Orthorhombic Sn5SSe2Te2 from first principles

This crystal was built from Ge5SSe2Te2 (Imm2; itself made from GeSe by substitution) by replacing Ge by Sn.

VASP relaxed the cell in PBEsol, with PBE PAW potentials (S, Se, Sn_d, Te), a 500 eV cutoff, Gaussian smearing of 0.1 eV. A copy was also relaxed with the machine-learned potential PET-MAD-S 1.6.

Computing times, on virtual CPUs of a shared server
Method | k-points | One run
PBEsol (VASP) | 8×8×8 | 2.8 min on 12 CPUs
TPSS (VASP) | 8×8×8 | 6.3 min on 6 CPUs
PET-MAD-S 1.6 | n/a | under 1 s on 1 CPU
One run is the wall time to compute the 10-atom cell from scratch, at fixed geometry with those k-points, plus any analysis of its bands, orbitals and charges, which differs between methods.

A machine-learned potential finds that this structure, once disturbed, distorts and gains at least 14 meV per atom. The formation energy's elemental references include the S8 molecule.

data_Sn5SSe2Te2
_symmetry_space_group_name_H-M 'Imm2'
_symmetry_Int_Tables_number 44
_cell_length_a 4.268
_cell_length_b 6.078
_cell_length_c 21.361
_cell_angle_alpha 90
_cell_angle_beta 90
_cell_angle_gamma 90
loop_
_atom_site_label
_atom_site_fract_x
_atom_site_fract_y
_atom_site_fract_z
S1 0.5 0 0.3053
Sn1 0 0 0.0007
Sn2 0 0 0.5948
Sn3 0 0 0.2124
Sn4 0 0 0.7905
Sn5 0 0 0.3953
Se1 0.5 0 0.4989
Se2 0 0.5 0.197
Te1 0.5 0 0.1079
Te2 0 0.5 0.3973

At 0 K, PET-MAD-S 1.6 finds it unstable, with imaginary vibration at the zone centre (down to 101i cm⁻¹).

Method | Formation energy (eV/atom) | Volume per atom (Å³)
PBEsol | −0.354 | 27.71
PET-MAD-S 1.6 | −0.337 | 29.55

It has no band gap in PBEsol.